Sr2Ni4Mg5Zn (Cmmm)

Sr2Ni4Mg5Zn was modelled from SrNi2Zn3 (P6/mmm) by replacing 83.3% of the Zn by Mg in an ordered pattern.

How was it computed?
Structure relaxed by r2SCAN in our DFT code. Relaxed separately: PBEsol (our DFT code) and the machine-learned potential PET-OMat-S.

Computing times, on virtual CPUs of a shared AMD EPYC server
Method | k-points | One run
r2SCAN (our DFT code) | 7×7×5 | 2.1 min on 1 CPU
r2SCAN (VASP) | 7×7×5 | not given
PBEsol (our DFT code) | 7×7×5 | 70 s on 1 CPU
r2SCAN-L (VASP) | 7×7×5 | not given
PET-OMat-S | n/a | under 1 s on 1 CPU
One run is the wall time to compute the 12-atom cell from scratch, at fixed geometry with those k-points, plus any analysis of its bands, orbitals and charges, which differs between methods.

A machine-learned potential finds that this structure, once disturbed, distorts and gains at least 25 meV per atom. The properties listed below are for a state with no moment on Ni. The density of states is a broadened average over interpolated bands, and can be 20% or more from the value at the Fermi level itself.

Where are the atoms?
The crystal is orthorhombic (Cmmm). Its primitive cell in extended XYZ format, in Å:
12
Lattice="5.8315 -0.0385 0 -2.9491 5.108 0 0 0 8.0114" pbc="T T T"
Ni -0.185 3.299 7.941
Ni -0.185 3.299 4.076
Ni 3.067 1.771 7.941
Ni 3.067 1.771 4.076
Mg 2.916 -0.019 2.003
Mg 2.916 -0.019 6.009
Mg 1.441 2.535 2.003
Mg 1.441 2.535 6.009
Mg -1.475 2.554 2.003
Zn -1.475 2.554 6.009
Sr 0 0 7.968
Sr 0 0 4.049

What does the calculation predict?
Property | Method and value
Formation energy (eV/atom) | r2SCAN gives −0.029, PBEsol gives −0.054, PET-OMat-S gives −0.098
Volume per atom (Å³) | r2SCAN gives 19.81, PBEsol gives 19.36, PET-OMat-S gives 20.06
Bulk modulus (GPa) | r2SCAN gives 54, PBEsol gives 55, PET-OMat-S gives 51
Density of states within 0.4 eV of E_F (states/eV per atom) | r2SCAN gives 0.53, PBEsol gives 0.55
Shear modulus (GPa) | r2SCAN gives 29, PBEsol gives 30, PET-OMat-S gives 28

It has no band gap in r2SCAN. BLYP in the program VASP disagrees on the formation energy, giving −0.230 eV/atom.

What is known of its stability?
At 0 K, PBEsol finds it unstable, with imaginary vibration at the zone centre (down to 61i cm⁻¹).